Computed properties of Nb4W3Mo2 (P-3m1)

The starting structure is a calculated one from the Alexandria database (agm005638565).

Our DFT code relaxed the cell in r2SCAN, with our DFT code's soft PAW datasets, plane waves to 500 eV, Gaussian smearing of 0.1 eV. A copy was also relaxed with PBEsol (our DFT code) and the machine-learned potential SevenNet-l3i5.

Computing times, on virtual CPUs of a shared AMD EPYC server
Method | k-points | One run
r2SCAN (our DFT code) | 8×8×4 | 47 s on 1 CPU
r2SCAN (VASP) | 8×8×4 | not given
PBEsol (our DFT code) | 8×8×4 | 29 s on 1 CPU
r2SCAN+SOC (our DFT code) | 8×8×4 | 65 s on 2 CPUs
mBEEF (VASP) | 8×8×4 | not given
HSE06 (our DFT code) | 8×8×4 | 2.5 min on 6 CPUs
HSE12s (our DFT code) | 8×8×4 | 3.4 min on 6 CPUs
SevenNet-l3i5 | n/a | under 1 s on 1 CPU
One run is the wall time to compute the 9-atom cell from scratch, at fixed geometry with those k-points, plus any analysis of its bands, orbitals and charges, which differs between methods.

The density of states is a broadened average over interpolated bands, and can be 20% or more from the value at the Fermi level itself.

Property | r2SCAN | PBEsol | SevenNet-l3i5
Formation energy (eV/atom) | −0.096 | −0.098 | −0.107
Volume per atom (Å³) | 16.66 | 16.32 | 16.93
Bulk modulus (GPa) | n/a | 248 | 223
Density of states at E_F (states/eV per atom) | 0.51 | 0.50 | n/a
Shear modulus (GPa) | n/a | 99 | 49
Debye temperature from elasticity (K) | n/a | 369 | 263
Highest phonon at Γ (cm⁻¹) | n/a | 250 | 198

It has no band gap in r2SCAN. It has none in HSE06 or HSE12s either.

At 0 K, PBEsol finds no imaginary vibration at the zone centre.

The crystal is trigonal, P-3m1 (No. 164), with a = 4.540 Å, c = 8.401 Å. Its sites are Nb 2c (0, 0, 0.330), 2d (1/3, 2/3, 0.111); Mo 2d (2/3, 1/3, 0.227); W 1a (0, 0, 0), 2d (1/3, 2/3, 0.452).